Relaxed structures: GeSi2O6

In GeSi2O6, every Si atom was replaced by Ti, Zr or Hf. Each began in the structure of GeSi2O6, and the atoms and the lattice relaxed within its symmetry.

GeTi2O6 (C2), relaxed in PBEsol (GPAW):
{"group": "C2", "cell": {"a": 9.101, "b": 5.627, "c": 5.88, "beta": 94.1}, "sites": [["Ge", "2a", 0, 0.484, 0], ["O", "4c", 0.0448, 0.6616, 0.7671], ["O", "4c", 0.1515, 0.3011, 0.0864], ["O", "4c", 0.2035, 0.0353, 0.5122], ["Ti", "4c", 0.2203, 0.7599, 0.667]]}

GeZr2O6 (C2), relaxed in PBEsol (GPAW):
{"group": "C2", "cell": {"a": 9.435, "b": 6.165, "c": 5.55, "beta": 107.46}, "sites": [["Ge", "2a", 0, 0.5004, 0], ["O", "4c", 0.0003, 0.6666, 0.2652], ["O", "4c", 0.1634, 0.3466, 0.0539], ["O", "4c", 0.2006, 0.0021, 0.4529], ["Zr", "4c", 0.1893, 0.7345, 0.6326]]}

GeHf2O6 (C2), relaxed in PBEsol (GPAW):
{"group": "C2", "cell": {"a": 9.381, "b": 6.153, "c": 5.526, "beta": 107.68}, "sites": [["Ge", "2a", 0, 0.4966, 0], ["Hf", "4c", 0.1883, 0.7353, 0.6316], ["O", "4c", 0.0014, 0.665, 0.2662], ["O", "4c", 0.1645, 0.3446, 0.048], ["O", "4c", 0.1964, 0.0067, 0.4555]]}
